Crystal record: Bi5Sb3Te3Se3 (Cm)

This crystal was modelled from Bi8Te3Se3 (C2/m; itself made from Bi4Te3 by substitution) by replacing 37.5% of the Bi by Sb in an ordered pattern.

PBE: plane-wave DFT (VASP), gave the structure
PET-OMAD-S+D3(BJ): machine-learned potential, relaxed for itself

Computing times, on virtual CPUs of a shared server
Method | k-points | One run
PBE (VASP) | 6×4×6 | 4.9 min on 8 CPUs
PET-OMAD-S+D3(BJ) | n/a | under 1 s on 1 CPU
One run is the wall time to compute the 14-atom cell from scratch, at fixed geometry with those k-points, plus any analysis of its bands, orbitals and charges, which differs between methods.

The crystal is monoclinic (Cm). Its primitive cell in POSCAR format:
Bi5Sb3Te3Se3
1.0
0 4.3579 0
-0.6951 0 7.5141
14.136 -2.1789 -0.0507
Se Te Bi Sb
3 3 5 3
Direct
0.9996 0.9985 0.9991
0.6223 0.2213 0.2445
0.378 0.7824 0.7561
0.8726 0.295 0.7452
0.5 0.5019 0
0.1277 0.7088 0.2555
0.4327 0.1311 0.8653
0.2799 0.4236 0.5598
0.567 0.8733 0.134
0.7175 0.5632 0.435
0.779 0.9217 0.558
0.0697 0.352 0.1394
0.2221 0.0717 0.4442
0.9319 0.6553 0.8638

Property | Method and value
Formation energy (eV/atom) | PBE gives −0.168, PET-OMAD-S+D3(BJ) gives −0.169
Volume per atom (Å³) | PBE gives 33.05, PET-OMAD-S+D3(BJ) gives 29.09
Bulk modulus (GPa) | PET-OMAD-S+D3(BJ) gives 50

It has no band gap in PBE.

At 0 K, PET-OMAD-S+D3(BJ) finds no imaginary vibration in a supercell of 28 atoms. Its PBE energy of mixing from Bi8Te3Se3 and Sb8Te3Se3 in the C2/m structure is +14 meV/atom.